Computed properties of Li2NaAs (Fm-3m)

This crystal was derived from Li2AgBi (Fm-3m) by replacing Ag by Na, then replacing Bi by As.

Method
ABINIT relaxed the cell in LDA, with PseudoDojo v0.4.1 norm-conserving pseudopotentials, a 46 Ha cutoff and 0.02 eV Gaussian smearing. That geometry also served for the hybrid PBEsol0 (VASP). A copy was also relaxed with the machine-learned potential PET-OMAD-S+D3(BJ) and SCAN (VASP).

Computing times, on virtual CPUs of a shared server
Method | k-points | One run
LDA (ABINIT) | 7×7×7 | 2 min on 1 CPU
SCAN (VASP) | 7×7×7 | not given
PBEsol0 (VASP) | 4×4×4 | not given
PET-OMAD-S+D3(BJ) | n/a | under 1 s on 1 CPU
One run is the wall time to compute the 4-atom cell from scratch, at fixed geometry with those k-points, plus any analysis of its bands, orbitals and charges, which differs between methods.

Structure
{"space_group": "Fm-3m (No. 225)", "abc_angstrom": [6.265, 6.265, 6.265], "angles": [90, 90, 90], "sites": [["Li", "8c", 0.25, 0.25, 0.25], ["Na", "4b", 0, 0, 0.5], ["As", "4a", 0, 0, 0]]}

Properties
Property | LDA | PBEsol0 | PET-OMAD-S+D3(BJ) | SCAN
Band gap (eV) | 1.03 | 2.49 | n/a | 1.65
Formation energy (eV/atom) | −0.650 | n/a | −0.678 | −0.700
Volume per atom (Å³) | 15.37 | n/a | 14.96 | 16.22
Bulk modulus (GPa) | 40 | n/a | 40 | 34
Harmonic-mean electron mass (m_e) | 0.287 | n/a | n/a | 0.302
Harmonic-mean hole mass (m_e) | 0.28 | n/a | n/a | 0.32
Shear modulus (GPa) | 31 | n/a | 32 | 27
Debye temperature from elasticity (K) | 420 | n/a | 430 | 400
Highest TO phonon at Γ (cm⁻¹) | 342 | n/a | 358 | 335

In LDA the gap is indirect; the valence edge is mainly As p; the conduction edge is mainly Na s and Li p.

Stability
At 0 K, LDA finds no imaginary vibration at the zone centre.